Relaxed structures: Hf2ZrAl

Biaxial strain was applied to Hf2ZrAl in the (010) plane. Positive strain is tensile. Indices refer to the conventional cell of the ordered crystal (Pmm2). On the hexagonal axes of the simpler crystal in which Al and Zr aren't told apart, (010) is of the type {0001}. The atoms and the rest of the lattice relaxed, so that the only stress is the imposed one.

Hf2ZrAl (Pmm2), relaxed in PBE (VASP):
{"group": "Pmm2", "cell": {"a": 3.14, "b": 5.009, "c": 5.353}, "sites": [["Al", "1a", 0, 0, 0.0077], ["Hf", "1b", 0, 0.5, 0.6614], ["Hf", "1d", 0.5, 0.5, 0.1478], ["Zr", "1c", 0.5, 0, 0.5165]]}

Hf2ZrAl (Pmm2), -1.6% biaxial strain in the (010) plane, relaxed in PBEsol (Quantum ESPRESSO):
{"group": "Pmm2", "cell": {"a": 3.046, "b": 5.029, "c": 5.208}, "sites": [["Al", "1a", 0, 0, 0.0096], ["Hf", "1b", 0, 0.5, 0.6575], ["Hf", "1d", 0.5, 0.5, 0.1478], ["Zr", "1c", 0.5, 0, 0.5184]]}

Hf2ZrAl (Pmm2), -1.6% biaxial strain in the (010) plane, relaxed in PBE (CP2K):
{"group": "Pmm2", "cell": {"a": 3.103, "b": 5.084, "c": 5.281}, "sites": [["Al", "1a", 0, 0, 0.0096], ["Hf", "1b", 0, 0.5, 0.6579], ["Hf", "1d", 0.5, 0.5, 0.1465], ["Zr", "1c", 0.5, 0, 0.5193]]}

Hf2ZrAl (Pmm2), -0.8% biaxial strain in the (010) plane, relaxed in PBEsol (Quantum ESPRESSO):
{"group": "Pmm2", "cell": {"a": 3.071, "b": 4.996, "c": 5.25}, "sites": [["Al", "1a", 0, 0, 0.0087], ["Hf", "1b", 0, 0.5, 0.6591], ["Hf", "1d", 0.5, 0.5, 0.1479], ["Zr", "1c", 0.5, 0, 0.5176]]}

Hf2ZrAl (Pmm2), -0.8% biaxial strain in the (010) plane, relaxed in PBE (CP2K):
{"group": "Pmm2", "cell": {"a": 3.128, "b": 5.05, "c": 5.324}, "sites": [["Al", "1a", 0, 0, 0.0083], ["Hf", "1b", 0, 0.5, 0.66], ["Hf", "1d", 0.5, 0.5, 0.1468], ["Zr", "1c", 0.5, 0, 0.5182]]}

Hf2ZrAl (Pmm2), +0.8% biaxial strain in the (010) plane, relaxed in PBEsol (Quantum ESPRESSO):
{"group": "Pmm2", "cell": {"a": 3.12, "b": 4.925, "c": 5.335}, "sites": [["Al", "1a", 0, 0, 0.0073], ["Hf", "1b", 0, 0.5, 0.6621], ["Hf", "1d", 0.5, 0.5, 0.148], ["Zr", "1c", 0.5, 0, 0.5159]]}

Hf2ZrAl (Pmm2), +0.8% biaxial strain in the (010) plane, relaxed in PBE (CP2K):
{"group": "Pmm2", "cell": {"a": 3.179, "b": 4.979, "c": 5.41}, "sites": [["Al", "1a", 0, 0, 0.0065], ["Hf", "1b", 0, 0.5, 0.6634], ["Hf", "1d", 0.5, 0.5, 0.1471], ["Zr", "1c", 0.5, 0, 0.5163]]}

Hf2ZrAl (Pmm2), +1.6% biaxial strain in the (010) plane, relaxed in PBEsol (Quantum ESPRESSO):
{"group": "Pmm2", "cell": {"a": 3.145, "b": 4.889, "c": 5.377}, "sites": [["Al", "1a", 0, 0, 0.0064], ["Hf", "1b", 0, 0.5, 0.6637], ["Hf", "1d", 0.5, 0.5, 0.1481], ["Zr", "1c", 0.5, 0, 0.5151]]}

Hf2ZrAl (Pmm2), +1.6% biaxial strain in the (010) plane, relaxed in PBE (VASP):
{"group": "Pmm2", "cell": {"a": 3.19, "b": 4.937, "c": 5.439}, "sites": [["Al", "1a", 0, 0, 0.0062], ["Hf", "1b", 0, 0.5, 0.6647], ["Hf", "1d", 0.5, 0.5, 0.1477], ["Zr", "1c", 0.5, 0, 0.5148]]}

Hf2ZrAl (Pmm2), +1.6% biaxial strain in the (010) plane, other dimensions held, relaxed in PBEsol (Quantum ESPRESSO):
{"group": "Pmm2", "cell": {"a": 3.145, "b": 4.961, "c": 5.377}, "sites": [["Al", "1a", 0, 0, 0.0067], ["Hf", "1b", 0, 0.5, 0.6625], ["Hf", "1d", 0.5, 0.5, 0.1482], ["Zr", "1c", 0.5, 0, 0.5159]]}

Hf2ZrAl (Pmm2), +1.6% biaxial strain in the (010) plane, other dimensions held, relaxed in PBE (CP2K):
{"group": "Pmm2", "cell": {"a": 3.204, "b": 5.015, "c": 5.453}, "sites": [["Al", "1a", 0, 0, 0.006], ["Hf", "1b", 0, 0.5, 0.6638], ["Hf", "1d", 0.5, 0.5, 0.1471], ["Zr", "1c", 0.5, 0, 0.5164]]}
